Computed properties of Ti2Pd2Ag (P4/mbm)

The starting structure is a calculated one from the Alexandria database (agm003023473).

We optimised the atoms and lattice with plane-wave r2SCAN in our DFT code, keeping the symmetry. We then ran the hybrid HSE06 (our DFT code) on the result. For comparison we relaxed it with PBEsol (our DFT code) and the machine-learned potential MACE-MPA-0.

Computing times, on virtual CPUs of a shared AMD EPYC server
Method | k-points | One run
r2SCAN (our DFT code) | 4×4×10 | 61 s on 1 CPU
r2SCAN (VASP) | 4×4×10 | not given
PBEsol (our DFT code) | 4×4×10 | 38 s on 1 CPU
r2SCAN+D3(BJ)-ATM (our DFT code) | 4×4×10 | 31 s on 1 CPU
OFR2 (VASP) | 4×4×10 | not given
HSE06 (our DFT code) | 4×4×10 | 97 s on 6 CPUs
HISS (our DFT code) | 4×4×10 | 68 s on 6 CPUs
MACE-MPA-0 | n/a | under 1 s on 1 CPU
One run is the wall time to compute the 10-atom cell from scratch, at fixed geometry with those k-points, plus any analysis of its bands, orbitals and charges, which differs between methods.

HSE06 tends to make a metal's bands too wide and its moments too large, so a GGA is often nearer to measurement. The density of states is a broadened average over interpolated bands, and can be 20% or more from the value at the Fermi level itself.

The crystal is tetragonal (P4/mbm). Its primitive cell in extended XYZ format, in Å:
10
Lattice="7.4102 0 0 0 7.4102 0 0 0 2.9731" pbc="T T T"
Ti 1.232 4.937 0
Ti 6.178 2.473 0
Ti 2.473 1.232 0
Ti 4.937 6.178 0
Pd 2.726 6.431 1.487
Pd 4.685 0.979 1.487
Pd 0.979 2.726 1.487
Pd 6.431 4.685 1.487
Ag 0 0 1.487
Ag 3.705 3.705 1.487

Property | Method and value
Formation energy (eV/atom) | r2SCAN gives −0.385, PBEsol gives −0.395, MACE-MPA-0 gives −0.374
Volume per atom (Å³) | r2SCAN gives 16.33, PBEsol gives 15.91, MACE-MPA-0 gives 16.59
Bulk modulus (GPa) | PBEsol gives 154, MACE-MPA-0 gives 124
Density of states at E_F (states/eV per atom) | r2SCAN gives 0.81, HSE06 gives 0.50, PBEsol gives 1.02
Shear modulus (GPa) | PBEsol gives 45, MACE-MPA-0 gives 36
Debye temperature from elasticity (K) | PBEsol gives 304, MACE-MPA-0 gives 274
Highest phonon at Γ (cm⁻¹) | PBEsol gives 285, MACE-MPA-0 gives 252

It has no band gap in r2SCAN, and the states at the Fermi level are mainly Ti d. It has none in HSE06 or HISS either.

At 0 K, PBEsol finds no imaginary vibration at the zone centre.